Relaxed structures: Ta4W3Ru

One point defect at a time was put into Ta4W3Ru: Ta vacancy (next to 8 W); W vacancy (site 2 of 2); N interstitial. The perfect cell has 32 atoms. Its lattice was held, and the atoms relaxed.

Ta4W3Ru (Pmmm), relaxed in r2SCAN+rVV10:
{"group": "Pmmm", "cell": {"a": 3.196, "b": 4.534, "c": 9.049}, "sites": [["Ru", "1h", 0.5, 0.5, 0.5], ["Ta", "1a", 0, 0, 0], ["Ta", "1c", 0, 0, 0.5], ["Ta", "2r", 0, 0.5, 0.2523], ["W", "1f", 0.5, 0.5, 0], ["W", "2s", 0.5, 0, 0.2528]]}

A neutral Ta vacancy (next to 8 W) in Ta4W3Ru (Pmmm), 32-atom cell, relaxed in r2SCAN:
{"group": "Fmmm", "cell": {"a": 9.093, "b": 12.817, "c": 18.148}, "sites": [["Ru", "16k", 0.25, 0.1252, 0.25], ["Ta", "4b", 0, 0, 0.5], ["Ta", "8c", 0, 0.25, 0.25], ["Ta", "8h", 0, 0.2495, 0], ["Ta", "8i", 0, 0, 0.2491], ["Ta", "16j", 0.25, 0.25, 0.125], ["Ta", "16n", 0.2499, 0, 0.1262], ["W", "16m", 0, 0.1244, 0.1246], ["W", "16m", 0, 0.1251, 0.3741], ["W", "16o", 0.2444, 0.1227, 0]]}

A neutral Ta vacancy (next to 8 W) in Ta4W3Ru (Pmmm), 32-atom cell, relaxed in PBEsol:
{"group": "Fmmm", "cell": {"a": 9.045, "b": 12.743, "c": 18.05}, "sites": [["Ru", "16k", 0.25, 0.1251, 0.25], ["Ta", "4b", 0, 0, 0.5], ["Ta", "8c", 0, 0.25, 0.25], ["Ta", "8h", 0, 0.2495, 0], ["Ta", "8i", 0, 0, 0.249], ["Ta", "16j", 0.25, 0.25, 0.1252], ["Ta", "16n", 0.2496, 0, 0.1262], ["W", "16m", 0, 0.1246, 0.1247], ["W", "16m", 0, 0.125, 0.3741], ["W", "16o", 0.2446, 0.1228, 0]]}

A neutral Ta vacancy (next to 8 W) in Ta4W3Ru (Pmmm), 32-atom cell, relaxed in r2SCAN+rVV10:
{"group": "Fmmm", "cell": {"a": 9.069, "b": 12.782, "c": 18.098}, "sites": [["Ru", "16k", 0.25, 0.1252, 0.25], ["Ta", "4b", 0, 0, 0.5], ["Ta", "8c", 0, 0.25, 0.25], ["Ta", "8h", 0, 0.2496, 0], ["Ta", "8i", 0, 0, 0.2491], ["Ta", "16j", 0.25, 0.25, 0.1251], ["Ta", "16n", 0.2499, 0, 0.1262], ["W", "16m", 0, 0.1243, 0.1245], ["W", "16m", 0, 0.1251, 0.3741], ["W", "16o", 0.2443, 0.1227, 0]]}

A neutral W vacancy (site 2 of 2) in Ta4W3Ru (Pmmm), 32-atom cell, relaxed in r2SCAN:
{"group": "Fmm2", "cell": {"a": 9.093, "b": 12.817, "c": 18.148}, "sites": [["Ru", "8b", 0.25, 0.25, 0.3744], ["Ru", "8d", 0.2495, 0, 0.3748], ["Ta", "8c", 0, 0.1217, 0.3725], ["Ta", "8c", 0, 0.1228, 0.1276], ["Ta", "8c", 0, 0.1255, 0.6249], ["Ta", "8c", 0, 0.1259, 0.8749], ["Ta", "16e", 0.2448, 0.1227, 0.2511], ["Ta", "16e", 0.2496, 0.1253, 0.9988], ["W", "4a", 0, 0, 0.4975], ["W", "4a", 0, 0, 0.7515], ["W", "4a", 0, 0, 0.9994], ["W", "8b", 0.25, 0.25, 0.1261], ["W", "8c", 0, 0.249, 0.7518], ["W", "8c", 0, 0.2498, 0.4985], ["W", "8d", 0.2491, 0, 0.6248]]}

A neutral W vacancy (site 2 of 2) in Ta4W3Ru (Pmmm), 32-atom cell, relaxed in PBEsol:
{"group": "Fmm2", "cell": {"a": 9.045, "b": 12.743, "c": 18.05}, "sites": [["Ru", "8b", 0.25, 0.25, 0.3743], ["Ru", "8d", 0.2498, 0, 0.3749], ["Ta", "8c", 0, 0.1216, 0.3724], ["Ta", "8c", 0, 0.1229, 0.1275], ["Ta", "8c", 0, 0.1255, 0.6249], ["Ta", "8c", 0, 0.1259, 0.8749], ["Ta", "16e", 0.2448, 0.1228, 0.2512], ["Ta", "16e", 0.2496, 0.1253, 0.9988], ["W", "4a", 0, 0, 0.4975], ["W", "4a", 0, 0, 0.7515], ["W", "4a", 0, 0, 0.9994], ["W", "8b", 0.25, 0.25, 0.1261], ["W", "8c", 0, 0.2488, 0.7517], ["W", "8c", 0, 0.2497, 0.4984], ["W", "8d", 0.2492, 0, 0.6249]]}

A neutral W vacancy (site 2 of 2) in Ta4W3Ru (Pmmm), 32-atom cell, relaxed in r2SCAN+rVV10:
{"group": "Fmm2", "cell": {"a": 9.069, "b": 12.782, "c": 18.098}, "sites": [["Ru", "8b", 0.25, 0.25, 0.3744], ["Ru", "8d", 0.2496, 0, 0.3748], ["Ta", "8c", 0, 0.1216, 0.3724], ["Ta", "8c", 0, 0.1227, 0.1277], ["Ta", "8c", 0, 0.1255, 0.6249], ["Ta", "8c", 0, 0.1259, 0.8749], ["Ta", "16e", 0.2446, 0.1227, 0.2511], ["Ta", "16e", 0.2496, 0.1253, 0.9988], ["W", "4a", 0, 0, 0.4975], ["W", "4a", 0, 0, 0.7515], ["W", "4a", 0, 0, 0.9994], ["W", "8b", 0.25, 0.25, 0.126], ["W", "8c", 0, 0.249, 0.7517], ["W", "8c", 0, 0.2498, 0.4985], ["W", "8d", 0.249, 0, 0.6248]]}

A neutral N interstitial in Ta4W3Ru (Pmmm), 32-atom cell, relaxed in r2SCAN:
33
Lattice="-6.4084 4.5466 0 6.4084 4.5466 0 0 -4.5466 -9.0739" pbc="T T T"
Ta -6.36 0.02 -9.063
Ta -3.205 0.02 -9.063
W 1.626 2.286 -9.054
N -4.782 1.155 -7.924
Ta 0.043 -2.29 -6.81
W -1.588 -0.022 -6.769
W 1.626 -0.01 -6.795
Ta -0.016 2.222 -6.774
Ta 3.268 2.222 -6.774
Ta -3.199 2.256 -6.81
W -1.568 4.525 -6.769
W 1.626 4.332 -6.581
Ta -3.147 -0.001 -4.492
Ta 0.029 -0.027 -4.542
Ru 1.626 2.225 -4.522
Ru -4.782 2.258 -4.521
Ru -1.594 2.265 -4.542
Ru 4.847 2.265 -4.542
Ta -3.185 4.519 -4.542
Ta -0.009 4.545 -4.492
W -1.564 0.011 -2.295
W 1.626 0.014 -2.298
Ta -3.185 2.295 -2.272
Ta -0.007 2.275 -2.338
Ta 3.259 2.275 -2.338
W -1.591 4.558 -2.295
W 1.626 4.565 -2.292
Ta 0.029 6.841 -2.272
W 1.626 2.49 -0.216
W -1.567 2.297 -0.013
Ta -0.016 4.6 -0.007
Ta 3.269 4.6 -0.007
W -1.589 6.843 -0.013

A neutral N interstitial in Ta4W3Ru (Pmmm), 32-atom cell, relaxed in PBEsol:
33
Lattice="-6.3716 4.5223 0 6.3716 4.5223 0 0 -4.5223 -9.0249" pbc="T T T"
Ta -6.319 0.023 -9.011
Ta -3.19 0.023 -9.011
W 1.617 2.272 -9.004
N -4.755 1.147 -7.879
Ta 0.048 -2.282 -6.775
W 1.617 -0.008 -6.761
Ta -3.185 2.24 -6.775
W -1.579 -0.024 -6.732
Ta -0.019 2.207 -6.737
Ta 3.253 2.207 -6.737
W -1.559 4.498 -6.732
W 1.617 4.299 -6.538
Ta -3.127 -0.001 -4.466
Ta 0.029 -0.029 -4.519
Ru -4.755 2.248 -4.497
Ru 1.617 2.209 -4.497
Ru -1.585 2.252 -4.518
Ru 4.819 2.252 -4.518
Ta -3.167 4.494 -4.519
Ta -0.011 4.522 -4.466
W -1.555 0.011 -2.283
W 1.617 0.015 -2.286
Ta -3.167 2.285 -2.259
Ta -0.007 2.264 -2.326
Ta 3.241 2.264 -2.326
W -1.582 4.533 -2.283
W 1.617 4.549 -2.282
Ta 0.029 6.807 -2.259
W 1.617 2.482 -0.22
W -1.558 2.286 -0.014
Ta -0.017 4.577 -0.007
Ta 3.251 4.577 -0.007
W -1.58 6.808 -0.014

A neutral N interstitial in Ta4W3Ru (Pmmm), 32-atom cell, relaxed in r2SCAN+rVV10:
33
Lattice="-6.3912 4.5343 0 6.3912 4.5343 0 0 -4.5343 -9.0492" pbc="T T T"
Ta -6.342 0.02 -9.038
Ta -3.197 0.02 -9.038
W 1.622 2.279 -9.029
N -4.769 1.152 -7.902
Ta 0.044 -2.285 -6.791
W -1.584 -0.022 -6.75
W 1.622 -0.01 -6.777
Ta -3.191 2.25 -6.791
Ta -0.016 2.215 -6.755
Ta 3.26 2.215 -6.755
W -1.563 4.512 -6.75
W 1.622 4.318 -6.562
Ta -3.138 -0.002 -4.48
Ta 0.029 -0.028 -4.53
Ru 1.622 2.219 -4.51
Ru -4.769 2.252 -4.509
Ru -1.59 2.258 -4.53
Ru 4.834 2.258 -4.53
Ta -3.177 4.507 -4.53
Ta -0.01 4.533 -4.48
W -1.56 0.011 -2.289
W 1.622 0.014 -2.291
Ta -3.177 2.289 -2.266
Ta -0.007 2.269 -2.332
Ta 3.251 2.269 -2.332
W -1.587 4.545 -2.289
W 1.622 4.554 -2.286
Ta 0.029 6.823 -2.266
W 1.622 2.485 -0.217
W -1.562 2.291 -0.013
Ta -0.017 4.588 -0.006
Ta 3.261 4.588 -0.006
W -1.585 6.825 -0.013
